Relaxed structures: La6In2CO

In La6In2CO, one O atom in 4 was replaced by N, Cl or Se. All runs used one cell of 40 atoms, in which the atoms and the lattice relaxed.

N substituting for O in La6In2CO (P4/mmm), 1 in 4, relaxed in PBE:
{"group": "I4/mmm", "cell": {"a": 10.349, "c": 20.734}, "sites": [["C", "4d", 0, 0.5, 0.25], ["C", "4e", 0, 0, 0.2524], ["In", "16m", 0.2495, 0.2495, 0.3776], ["La", "4e", 0, 0, 0.1251], ["La", "4e", 0, 0, 0.3742], ["La", "8g", 0, 0.5, 0.1261], ["La", "8i", 0, 0.2462, 0], ["La", "8j", 0, 0.251, 0.5], ["La", "16n", 0, 0.2498, 0.2497], ["N", "2a", 0, 0, 0], ["O", "2b", 0, 0, 0.5], ["O", "4c", 0, 0.5, 0]]}

Cl substituting for O in La6In2CO (P4/mmm), 1 in 4, relaxed in PBE:
{"group": "I4/mmm", "cell": {"a": 10.43, "c": 20.929}, "sites": [["C", "4d", 0, 0.5, 0.25], ["C", "4e", 0, 0, 0.2542], ["Cl", "2a", 0, 0, 0], ["In", "16m", 0.2498, 0.2498, 0.1223], ["La", "4e", 0, 0, 0.1346], ["La", "4e", 0, 0, 0.374], ["La", "8g", 0, 0.5, 0.1286], ["La", "8i", 0, 0.2685, 0], ["La", "8j", 0, 0.2457, 0.5], ["La", "16n", 0, 0.2505, 0.2513], ["O", "2b", 0, 0, 0.5], ["O", "4c", 0, 0.5, 0]]}

Se substituting for O in La6In2CO (P4/mmm), 1 in 4, relaxed in PBE:
{"group": "I4/mmm", "cell": {"a": 10.475, "c": 21.038}, "sites": [["C", "4d", 0, 0.5, 0.25], ["C", "4e", 0, 0, 0.2559], ["In", "16m", 0.2497, 0.2497, 0.3773], ["La", "4e", 0, 0, 0.1367], ["La", "4e", 0, 0, 0.3743], ["La", "8g", 0, 0.5, 0.1293], ["La", "8i", 0, 0.272, 0], ["La", "8j", 0, 0.2444, 0.5], ["La", "16n", 0, 0.2506, 0.252], ["O", "2b", 0, 0, 0.5], ["O", "4c", 0, 0.5, 0], ["Se", "2a", 0, 0, 0]]}
